TaMoAuPt (Pmmm)

This crystal was built from TaMoRhPt (Pmmm) by replacing Rh by Au.

How was it computed?
We optimised the atoms and lattice with plane-wave r2SCAN in our DFT code, keeping the symmetry. For comparison we relaxed it with the hybrid HSE06 (our DFT code), PBEsol (our DFT code) and the machine-learned potential PET-OMat-S.

Computing times, on virtual CPUs of a shared AMD EPYC server
Method | k-points | One run
r2SCAN (our DFT code) | 9×9×9 | 35 s on 1 CPU
r2SCAN (VASP) | 9×9×9 | not given
PBEsol (our DFT code) | 9×9×9 | 26 s on 1 CPU
r2SCAN+rVV10 (VASP) | 9×9×9 | not given
SCAN+rVV10 (VASP) | 9×9×9 | not given
MN12-SX (VASP) | 8×8×8 | not given
HSE06 (our DFT code) | 7×7×7 | 44 s on 2 CPUs
PET-OMat-S | n/a | under 1 s on 1 CPU
PBEsol+DMFT (w2dynamics) | 12×12×12 | not given
One run is the wall time to compute the 4-atom cell from scratch, at fixed geometry with those k-points, plus any analysis of its bands, orbitals and charges, which differs between methods. MN12-SX (VASP) takes its exact exchange from every second k-point along each axis. DMFT's k-points and times are for primitive cells, which can have fewer atoms, and one run covers its bands and all the iterations of its loop.

The Fermi velocity is from interpolated bands, which at times puts it 10 to 20% too low. HSE06 tends to make a metal's bands too wide and its moments too large, so a GGA is often nearer to measurement. The density of states is a broadened average over interpolated bands, and can be 20% or more from the value at the Fermi level itself.

Where are the atoms?
The crystal is orthorhombic (Pmmm). Its primitive cell in JSON:
{"lattice_angstrom": [[3.9575, 0.0, 0.0], [0.0, 3.8523, 0.0], [0.0, 0.0, 4.2274]], "species": ["Mo", "Au", "Ta", "Pt"], "fractional": [[0.5, 0.5, 0.0], [0.5, 0.0, 0.5], [0.0, 0.0, 0.0], [0.0, 0.5, 0.5]]}

What does the calculation predict?
Property | r2SCAN | HSE06 | PBEsol | PET-OMat-S
Formation energy (eV/atom) | −0.198 | −0.201 | −0.221 | −0.200
Volume per atom (Å³) | 16.11 | 15.97 | 15.83 | 16.36
Bulk modulus (GPa) | n/a | 254 | 257 | 220
Density of states at E_F (states/eV per atom) | 0.85 | 0.62 | 0.92 | n/a
Shear modulus (GPa) | n/a | 105 | 108 | 89
Debye temperature from elasticity (K) | n/a | 325 | 329 | 300
Highest phonon at Γ (cm⁻¹) | 200 | 212 | 201 | 186
Mean Fermi velocity (10⁵ m/s) | 3.6 | 4.3 | 3.4 | n/a

It has no band gap in r2SCAN. It has none in MN12-SX or HSE06 either. Dynamical mean-field theory (PBEsol+DMFT in w2dynamics; U = 3.2 eV and J = 0.53 eV on Mo d) describes the paramagnet at 600 K. Such results depend on U and J. The paramagnet is a Fermi liquid. It has a mass enhancement of 1.1 and no large unscreened d moment.

What is known of its stability?
At 0 K, r2SCAN finds no imaginary vibration at the zone centre.